Relaxed structures: YScSi2O7

Shear strain was applied to YScSi2O7 between [010] and [100]. The strain is the decrease of the right angle between them, in hundredths of a radian. Indices refer to the conventional cell of the ordered crystal (C2). Only the atoms relaxed in the strained cells.

YScSi2O7 (C2), +1.8% shear strain between [010] and [100], relaxed in PBEsol (GPAW):
11
Lattice="-4.3044 3.308 0.0015 4.3646 3.386 0.0016 -0.0085 -0.9475 -4.6065" pbc="T T T"
Y -1.739 2.375 -4.589
O 1.349 4.231 -3.627
O -1.338 4.504 -3.576
O -0.003 1.917 -3.32
Si 0.049 4.649 -2.702
O -3.966 2.835 -2.314
Si 0.023 1.097 -1.902
O -0.007 3.845 -1.276
O -1.37 1.233 -1.035
O 1.314 1.519 -0.969
Sc 1.638 3.364 -0.01

YScSi2O7 (C2), +3.6% shear strain between [010] and [100], relaxed in PBEsol (GPAW):
11
Lattice="-4.2743 3.2689 0.0015 4.3947 3.425 0.0016 -0.017 -0.9475 -4.6065" pbc="T T T"
Y -1.718 2.349 -4.572
O 1.392 4.232 -3.622
O -1.295 4.498 -3.58
O 0.025 1.924 -3.317
Si 0.088 4.649 -2.702
O -3.941 2.796 -2.327
Si 0.036 1.096 -1.903
O 0.018 3.853 -1.272
O -1.361 1.228 -1.039
O 1.322 1.52 -0.965
Sc 1.668 3.382 -0.021

YScSi2O7 (C2), +5.4% shear strain between [010] and [100], relaxed in PBEsol (GPAW):
11
Lattice="-4.2442 3.2299 0.0015 4.4249 3.464 0.0016 -0.0255 -0.9475 -4.6065" pbc="T T T"
Y -1.698 2.324 -4.555
O 1.436 4.233 -3.618
O -1.253 4.492 -3.583
O 0.053 1.931 -3.313
Si 0.127 4.649 -2.702
O -3.915 2.757 -2.34
Si 0.05 1.096 -1.903
O 0.042 3.862 -1.268
O -1.351 1.224 -1.044
O 1.33 1.522 -0.962
Sc 1.698 3.399 -0.032
